Relaxed structures: VAgAl2

Films of VAgAl2 with (110) faces were cut to different thicknesses. Each has the bulk's composition, and bare surfaces. Indices refer to the conventional cell of the ordered crystal (P4/mmm). The in-plane lattice was held at the bulk's, and all atoms relaxed.

VAgAl2 (P4/mmm), relaxed in PBEsol:
{"group": "P4/mmm", "cell": {"a": 2.75, "c": 7.898}, "sites": [["Ag", "1b", 0, 0, 0.5], ["Al", "2h", 0.5, 0.5, 0.2348], ["V", "1a", 0, 0, 0]]}

VAgAl2 (P4/mmm), relaxed in r2SCAN+D3(BJ)-ATM:
{"group": "P4/mmm", "cell": {"a": 2.744, "c": 7.949}, "sites": [["Ag", "1b", 0, 0, 0.5], ["Al", "2h", 0.5, 0.5, 0.235], ["V", "1a", 0, 0, 0]]}

The (110) surface of VAgAl2 (P4/mmm), 3.9 Å film, relaxed in r2SCAN:
8
Lattice="7.989 0 0 0 3.8933 0 0 0 14.9445" pbc="T T F"
Ag 3.994 1.947 6.376
Al 2.027 0 6.495
Al 5.962 0 6.495
V 0 1.947 6.76
V 0 0 8.184
Al 2.027 1.947 8.449
Al 5.962 1.947 8.449
Ag 3.994 0 8.569

The (110) surface of VAgAl2 (P4/mmm), 3.9 Å film, relaxed in PBEsol:
8
Lattice="7.8982 0 0 0 3.8891 0 0 0 14.9445" pbc="T T F"
Ag 3.949 1.945 6.383
Al 2.01 0 6.478
Al 5.888 0 6.478
V 0 1.945 6.773
V 0 0 8.172
Al 2.01 1.945 8.466
Al 5.888 1.945 8.466
Ag 3.949 0 8.561

The (110) surface of VAgAl2 (P4/mmm), 3.9 Å film, relaxed in r2SCAN+D3(BJ)-ATM:
8
Lattice="7.949 0 0 0 3.8812 0 0 0 14.9445" pbc="T T F"
Ag 3.974 1.941 6.37
Al 2.02 0 6.492
Al 5.929 0 6.492
V 0 1.941 6.756
V 0 0 8.188
Al 2.02 1.941 8.453
Al 5.929 1.941 8.453
Ag 3.974 0 8.575

The (110) surface of VAgAl2 (P4/mmm), 5.8 Å film, spin-polarized, relaxed in r2SCAN (doubtful):
12
Lattice="7.989 0 0 0 3.8933 0 0 0 16.8891" pbc="T T F"
Ag 3.994 1.947 6.333
Al 1.996 0 6.487
Al 5.993 0 6.487
V 0 1.947 6.721
V 0 0 8.445
Ag 3.994 0 8.445
Al 2.038 1.947 8.445
Al 5.951 1.947 8.445
V 0 1.947 10.168
Al 1.996 0 10.402
Al 5.993 0 10.402
Ag 3.994 1.947 10.556

The (110) surface of VAgAl2 (P4/mmm), 5.8 Å film, spin-polarized, relaxed in PBEsol:
12
Lattice="7.8982 0 0 0 3.8891 0 0 0 16.8891" pbc="T T F"
Ag 3.949 1.945 6.385
Al 1.918 0 6.483
Al 5.98 0 6.483
V 0 1.945 6.778
V 0 0 8.445
Ag 3.949 0 8.445
Al 1.999 1.945 8.445
Al 5.9 1.945 8.445
V 0 1.945 10.111
Al 1.918 0 10.406
Al 5.98 0 10.406
Ag 3.949 1.945 10.504

The (110) surface of VAgAl2 (P4/mmm), 5.8 Å film, spin-polarized, relaxed in r2SCAN+D3(BJ)-ATM (doubtful):
12
Lattice="7.949 0 0 0 3.8812 0 0 0 16.8891" pbc="T T F"
Ag 3.974 1.941 6.333
Al 1.985 0 6.482
Al 5.964 0 6.482
V 0 1.941 6.718
V 0 0 8.445
Ag 3.974 0 8.445
Al 2.029 1.941 8.445
Al 5.92 1.941 8.445
V 0 1.941 10.171
Al 1.985 0 10.407
Al 5.964 0 10.407
Ag 3.974 1.941 10.556

The (110) surface of VAgAl2 (P4/mmm), 7.8 Å film, relaxed in r2SCAN:
16
Lattice="7.989 0 0 0 3.8933 0 0 0 18.8336" pbc="T T F"
Ag 3.994 1.947 6.39
Al 1.906 0 6.479
Al 6.083 0 6.479
V 0 1.947 6.775
Ag 3.994 0 8.413
V 0 0 8.455
Al 1.963 1.947 8.463
Al 6.026 1.947 8.463
Al 1.963 0 10.37
Al 6.026 0 10.37
V 0 1.947 10.379
Ag 3.994 1.947 10.421
V 0 0 12.059
Ag 3.994 0 12.443
Al 1.906 1.947 12.355
Al 6.083 1.947 12.355

The (110) surface of VAgAl2 (P4/mmm), 7.8 Å film, relaxed in PBEsol:
16
Lattice="7.8982 0 0 0 3.8891 0 0 0 18.8336" pbc="T T F"
Ag 3.949 1.945 6.409
Al 1.877 0 6.464
Al 6.021 0 6.464
V 0 1.945 6.805
Ag 3.949 0 8.416
V 0 0 8.473
Al 1.958 1.945 8.461
Al 5.94 1.945 8.461
Al 1.958 0 10.372
Al 5.94 0 10.372
V 0 1.945 10.36
Ag 3.949 1.945 10.418
V 0 0 12.029
Ag 3.949 0 12.425
Al 1.877 1.945 12.37
Al 6.021 1.945 12.37

The (110) surface of VAgAl2 (P4/mmm), 7.8 Å film, relaxed in r2SCAN+D3(BJ)-ATM:
16
Lattice="7.949 0 0 0 3.8812 0 0 0 18.8336" pbc="T T F"
Ag 3.974 1.941 6.391
Al 1.9 0 6.478
Al 6.049 0 6.478
V 0 1.941 6.773
Ag 3.974 0 8.416
V 0 0 8.458
Al 1.956 1.941 8.464
Al 5.993 1.941 8.464
Al 1.956 0 10.37
Al 5.993 0 10.37
V 0 1.941 10.376
Ag 3.974 1.941 10.418
V 0 0 12.061
Ag 3.974 0 12.442
Al 1.9 1.941 12.355
Al 6.049 1.941 12.355

The (110) surface of VAgAl2 (P4/mmm), 9.7 Å film, relaxed in r2SCAN:
20
Lattice="7.989 0 0 0 3.8933 0 0 0 20.7781" pbc="T T F"
Ag 3.994 1.947 6.399
Al 1.888 0 6.478
Al 6.101 0 6.478
V 0 1.947 6.753
Ag 3.994 0 8.418
V 0 0 8.503
Al 1.941 1.947 8.461
Al 6.048 1.947 8.461
Al 1.931 0 10.389
Al 6.058 0 10.389
V 0 1.947 10.389
Ag 3.994 1.947 10.389
V 0 0 12.275
Al 1.941 1.947 12.317
Al 6.048 1.947 12.317
Ag 3.994 0 12.361
V 0 1.947 14.025
Al 1.888 0 14.3
Al 6.101 0 14.3
Ag 3.994 1.947 14.379

The (110) surface of VAgAl2 (P4/mmm), 9.7 Å film, relaxed in PBEsol:
20
Lattice="7.8982 0 0 0 3.8891 0 0 0 20.7781" pbc="T T F"
Ag 3.949 1.945 6.424
Al 1.871 0 6.474
Al 6.027 0 6.474
V 0 1.945 6.786
Ag 3.949 0 8.429
V 0 0 8.51
Al 1.933 1.945 8.467
Al 5.965 1.945 8.467
Al 1.912 0 10.389
Al 5.986 0 10.389
V 0 1.945 10.389
Ag 3.949 1.945 10.389
V 0 0 12.268
Ag 3.949 0 12.349
Al 1.933 1.945 12.311
Al 5.965 1.945 12.311
V 0 1.945 13.993
Al 1.871 0 14.304
Al 6.027 0 14.304
Ag 3.949 1.945 14.354

The (110) surface of VAgAl2 (P4/mmm), 9.7 Å film, relaxed in r2SCAN+D3(BJ)-ATM:
20
Lattice="7.949 0 0 0 3.8812 0 0 0 20.7781" pbc="T T F"
Ag 3.974 1.941 6.402
Al 1.884 0 6.48
Al 6.065 0 6.48
V 0 1.941 6.752
Ag 3.974 0 8.423
V 0 0 8.505
Al 1.934 1.941 8.464
Al 6.015 1.941 8.464
Al 1.923 0 10.389
Al 6.026 0 10.389
V 0 1.941 10.389
Ag 3.974 1.941 10.389
V 0 0 12.273
Al 1.934 1.941 12.314
Al 6.015 1.941 12.314
Ag 3.974 0 12.355
V 0 1.941 14.026
Al 1.884 0 14.298
Al 6.065 0 14.298
Ag 3.974 1.941 14.376
